Relaxed structures: CdSiP2

A uniaxial stress strained CdSiP2 along [110]. Positive strain is tensile. The atoms and the rest of the lattice relaxed, so that the only stress is the imposed one.

CdSiP2 (I-42d), relaxed in HSE06:
{"group": "I-42d", "cell": {"a": 5.694, "c": 10.486}, "sites": [["Cd", "4a", 0, 0, 0], ["P", "8d", 0.2034, 0.75, 0.625], ["Si", "4b", 0, 0, 0.5]]}

CdSiP2 (I-42d), -0.8% uniaxial strain along [110], relaxed in HSE06:
{"group": "Fdd2", "cell": {"a": 7.987, "b": 8.052, "c": 10.536}, "sites": [["Cd", "8a", 0, 0, 0.0006], ["P", "16b", 0.023, 0.2267, 0.6246], ["Si", "8a", 0, 0, 0.5002]]}

CdSiP2 (I-42d), -0.8% uniaxial strain along [110], relaxed in PBEsol:
{"group": "Fdd2", "cell": {"a": 7.918, "b": 7.982, "c": 10.551}, "sites": [["Cd", "8a", 0, 0, 0.0006], ["P", "16b", 0.0211, 0.2286, 0.6246], ["Si", "8a", 0, 0, 0.5002]]}

CdSiP2 (I-42d), -0.8% uniaxial strain along [110], relaxed in r2SCAN:
{"group": "Fdd2", "cell": {"a": 7.989, "b": 8.052, "c": 10.532}, "sites": [["Cd", "8a", 0, 0, 0.0006], ["P", "16b", 0.0228, 0.2269, 0.6246], ["Si", "8a", 0, 0, 0.5001]]}

CdSiP2 (I-42d), -1.6% uniaxial strain along [110], relaxed in HSE06:
{"group": "Fdd2", "cell": {"a": 7.923, "b": 8.052, "c": 10.585}, "sites": [["Cd", "8a", 0, 0, 0.0012], ["P", "16b", 0.0227, 0.2267, 0.6243], ["Si", "8a", 0, 0, 0.5003]]}

CdSiP2 (I-42d), -1.6% uniaxial strain along [110], relaxed in PBEsol:
{"group": "Fdd2", "cell": {"a": 7.854, "b": 7.982, "c": 10.601}, "sites": [["Cd", "8a", 0, 0, 0.0013], ["P", "16b", 0.0208, 0.2286, 0.6242], ["Si", "8a", 0, 0, 0.5003]]}

CdSiP2 (I-42d), -1.6% uniaxial strain along [110], relaxed in r2SCAN:
{"group": "Fdd2", "cell": {"a": 7.925, "b": 8.052, "c": 10.583}, "sites": [["Cd", "8a", 0, 0, 0.0012], ["P", "16b", 0.0225, 0.2268, 0.6243], ["Si", "8a", 0, 0, 0.5002]]}

CdSiP2 (I-42d), -2.4% uniaxial strain along [110], relaxed in HSE06:
{"group": "Fdd2", "cell": {"a": 7.859, "b": 8.052, "c": 10.633}, "sites": [["Cd", "8a", 0, 0, 0.0019], ["P", "16b", 0.0224, 0.2266, 0.6239], ["Si", "8a", 0, 0, 0.5004]]}

CdSiP2 (I-42d), -2.4% uniaxial strain along [110], relaxed in PBEsol:
{"group": "Fdd2", "cell": {"a": 7.79, "b": 7.982, "c": 10.65}, "sites": [["Cd", "8a", 0, 0, 0.002], ["P", "16b", 0.0205, 0.2285, 0.6238], ["Si", "8a", 0, 0, 0.5003]]}

CdSiP2 (I-42d), -2.4% uniaxial strain along [110], relaxed in r2SCAN:
{"group": "Fdd2", "cell": {"a": 7.86, "b": 8.052, "c": 10.632}, "sites": [["Cd", "8a", 0, 0, 0.0019], ["P", "16b", 0.0222, 0.2268, 0.6239], ["Si", "8a", 0, 0, 0.5003]]}

CdSiP2 (I-42d), -2.4% uniaxial strain along [110], other dimensions held, relaxed in HSE06:
{"group": "Fdd2", "cell": {"a": 7.859, "b": 8.052, "c": 10.486}, "sites": [["Cd", "8a", 0, 0, 0.0019], ["P", "16b", 0.0224, 0.2267, 0.6238], ["Si", "8a", 0, 0, 0.5004]]}

CdSiP2 (I-42d), -2.4% uniaxial strain along [110], other dimensions held, relaxed in PBEsol:
{"group": "Fdd2", "cell": {"a": 7.79, "b": 7.982, "c": 10.5}, "sites": [["Cd", "8a", 0, 0, 0.002], ["P", "16b", 0.0205, 0.2285, 0.6238], ["Si", "8a", 0, 0, 0.5004]]}

CdSiP2 (I-42d), -2.4% uniaxial strain along [110], other dimensions held, relaxed in r2SCAN:
{"group": "Fdd2", "cell": {"a": 7.86, "b": 8.053, "c": 10.482}, "sites": [["Cd", "8a", 0, 0, 0.002], ["P", "16b", 0.0221, 0.2268, 0.6238], ["Si", "8a", 0, 0, 0.5004]]}
